Relaxed structures: HgZnTe2

Films of HgZnTe2 with (100) faces were cut to different thicknesses. Each has the bulk's composition, and bare surfaces. Indices refer to the conventional cell of the ordered crystal (Pmn21). On the cubic axes of the simpler crystal in which Zn and Hg aren't told apart, (100) is of the type {110}. The in-plane lattice was held at the bulk's, and all atoms relaxed.

HgZnTe2 (Pmn21), relaxed in HSE06:
{"group": "Pmn2_1", "cell": {"a": 4.488, "b": 8.985, "c": 6.347}, "sites": [["Hg", "2a", 0, 0.1356, 0.0004], ["Te", "2a", 0, 0.388, 0.734], ["Te", "2a", 0, 0.8655, 0.7696], ["Zn", "2a", 0, 0.6186, 0]]}

The (100) surface of HgZnTe2 (Pmn21), 4.4 Å film, relaxed in HSE06:
8
Lattice="8.9844 0 0 0 6.3473 0 0 0 15.2167" pbc="T T F"
Te 1.211 1.916 6.201
Te 5.524 1.725 6.314
Zn 3.39 2.927 7.239
Hg 7.837 2.978 7.249
Zn 5.595 6.101 7.977
Hg 1.148 6.152 7.968
Te 3.46 4.899 8.902
Te 7.774 5.089 9.016

The (100) surface of HgZnTe2 (Pmn21), 4.4 Å film, relaxed in PBEsol:
8
Lattice="8.8925 0 0 0 6.2784 0 0 0 15.2167" pbc="T T F"
Te 1.21 1.904 6.195
Te 5.46 1.701 6.313
Zn 3.358 2.893 7.251
Hg 7.758 2.944 7.257
Zn 5.535 6.032 7.966
Hg 1.135 6.084 7.96
Te 3.433 4.84 8.903
Te 7.683 5.043 9.021

The (100) surface of HgZnTe2 (Pmn21), 4.4 Å film, relaxed in r2SCAN:
8
Lattice="8.9786 0 0 0 6.3368 0 0 0 15.2167" pbc="T T F"
Te 1.222 1.932 6.188
Te 5.515 1.712 6.327
Zn 3.392 2.913 7.241
Hg 7.835 2.973 7.267
Hg 1.143 6.141 7.95
Zn 5.587 6.082 7.976
Te 3.463 4.88 8.89
Te 7.757 5.101 9.029

The (100) surface of HgZnTe2 (Pmn21), 4.4 Å film, relaxed in r2SCAN+rVV10:
8
Lattice="8.9228 0 0 0 6.2962 0 0 0 15.2167" pbc="T T F"
Te 1.209 1.923 6.172
Te 5.486 1.695 6.319
Zn 3.37 2.891 7.238
Hg 7.787 2.959 7.278
Hg 1.136 6.108 7.939
Zn 5.553 6.04 7.978
Te 3.437 4.843 8.897
Te 7.714 5.071 9.045

The (100) surface of HgZnTe2 (Pmn21), 6.6 Å film, relaxed in HSE06:
12
Lattice="8.9844 0 0 0 6.3473 0 0 0 17.4333" pbc="T T F"
Te 1.231 1.693 6.221
Te 5.491 1.522 6.386
Hg 7.826 2.915 6.915
Zn 3.386 2.922 6.994
Zn 5.562 0.221 8.717
Hg 1.173 0.362 8.717
Te 3.431 4.884 8.717
Te 7.794 5.067 8.717
Zn 3.386 2.922 10.44
Hg 7.826 2.915 10.518
Te 5.491 1.522 11.048
Te 1.231 1.693 11.212

The (100) surface of HgZnTe2 (Pmn21), 6.6 Å film, relaxed in PBEsol:
12
Lattice="8.8925 0 0 0 6.2784 0 0 0 17.4333" pbc="T T F"
Te 1.226 1.675 6.225
Te 5.425 1.489 6.406
Zn 3.349 2.874 7.044
Hg 7.745 2.876 6.965
Zn 5.499 0.23 8.717
Hg 1.174 0.383 8.717
Te 3.402 4.842 8.717
Te 7.712 5.043 8.717
Zn 3.349 2.874 10.389
Hg 7.745 2.876 10.469
Te 5.425 1.489 11.027
Te 1.226 1.675 11.209

The (100) surface of HgZnTe2 (Pmn21), 6.6 Å film, relaxed in r2SCAN:
12
Lattice="8.9786 0 0 0 6.3368 0 0 0 17.4333" pbc="T T F"
Te 1.243 1.704 6.205
Te 5.475 1.506 6.399
Hg 7.817 2.9 6.945
Zn 3.387 2.902 7.021
Zn 5.549 0.208 8.717
Hg 1.183 0.407 8.717
Te 3.429 4.867 8.717
Te 7.789 5.086 8.717
Zn 3.387 2.902 10.412
Hg 7.817 2.9 10.488
Te 5.475 1.506 11.034
Te 1.243 1.704 11.228

The (100) surface of HgZnTe2 (Pmn21), 6.6 Å film, relaxed in r2SCAN+rVV10:
12
Lattice="8.9228 0 0 0 6.2962 0 0 0 17.4333" pbc="T T F"
Te 1.231 1.684 6.199
Te 5.443 1.485 6.4
Zn 3.364 2.88 7.024
Hg 7.767 2.885 6.963
Zn 5.511 0.207 8.717
Hg 1.186 0.433 8.717
Te 3.402 4.836 8.717
Te 7.75 5.064 8.717
Zn 3.364 2.88 10.41
Hg 7.767 2.885 10.47
Te 5.443 1.485 11.033
Te 1.231 1.684 11.234

The (100) surface of HgZnTe2 (Pmn21), 8.9 Å film, relaxed in HSE06:
16
Lattice="8.9844 0 0 0 6.3473 0 0 0 19.65" pbc="T T F"
Te 1.236 1.748 6.142
Te 5.493 1.523 6.337
Hg 7.826 2.871 7.003
Zn 3.393 2.87 7.088
Hg 1.166 0.146 8.428
Zn 5.575 0.128 8.567
Te 3.455 4.819 8.813
Te 7.78 4.987 8.8
Te 5.529 1.645 10.837
Te 1.205 1.813 10.85
Zn 3.41 3.302 11.083
Hg 7.819 3.32 11.222
Hg 1.159 6.045 12.647
Zn 5.592 6.044 12.562
Te 3.492 4.697 13.313
Te 7.749 4.921 13.508

The (100) surface of HgZnTe2 (Pmn21), 8.9 Å film, relaxed in PBEsol:
16
Lattice="8.8925 0 0 0 6.2784 0 0 0 19.65" pbc="T T F"
Te 1.234 1.725 6.162
Te 5.424 1.491 6.368
Zn 3.354 2.824 7.14
Hg 7.748 2.823 7.053
Hg 1.171 0.171 8.468
Zn 5.508 0.133 8.585
Te 3.429 4.764 8.834
Te 7.696 4.955 8.809
Te 5.464 1.624 10.816
Te 1.197 1.815 10.841
Zn 3.384 3.273 11.064
Hg 7.722 3.31 11.182
Zn 5.538 5.963 12.51
Hg 1.144 5.963 12.597
Te 3.468 4.63 13.282
Te 7.658 4.864 13.488

The (100) surface of HgZnTe2 (Pmn21), 8.9 Å film, relaxed in r2SCAN:
16
Lattice="8.9786 0 0 0 6.3368 0 0 0 19.65" pbc="T T F"
Te 1.249 1.764 6.131
Te 5.479 1.508 6.356
Hg 7.822 2.853 7.038
Zn 3.393 2.851 7.11
Hg 1.177 0.157 8.42
Zn 5.566 0.127 8.58
Te 3.464 4.801 8.814
Te 7.769 4.999 8.809
Te 5.514 1.633 10.836
Te 1.209 1.831 10.841
Zn 3.413 3.296 11.07
Hg 7.802 3.326 11.23
Zn 5.586 6.02 12.54
Hg 1.157 6.021 12.612
Te 3.5 4.677 13.294
Te 7.73 4.932 13.519

The (100) surface of HgZnTe2 (Pmn21), 8.9 Å film, relaxed in r2SCAN+rVV10:
16
Lattice="8.9228 0 0 0 6.2962 0 0 0 19.65" pbc="T T F"
Te 1.236 1.75 6.13
Te 5.45 1.491 6.358
Zn 3.371 2.826 7.121
Hg 7.774 2.835 7.072
Hg 1.18 0.162 8.419
Zn 5.531 0.13 8.581
Te 3.445 4.769 8.823
Te 7.726 4.975 8.829
Te 5.478 1.621 10.827
Te 1.197 1.827 10.821
Zn 3.392 3.278 11.069
Hg 7.743 3.31 11.231
Zn 5.552 5.974 12.529
Hg 1.149 5.984 12.578
Te 3.473 4.639 13.292
Te 7.687 4.898 13.52
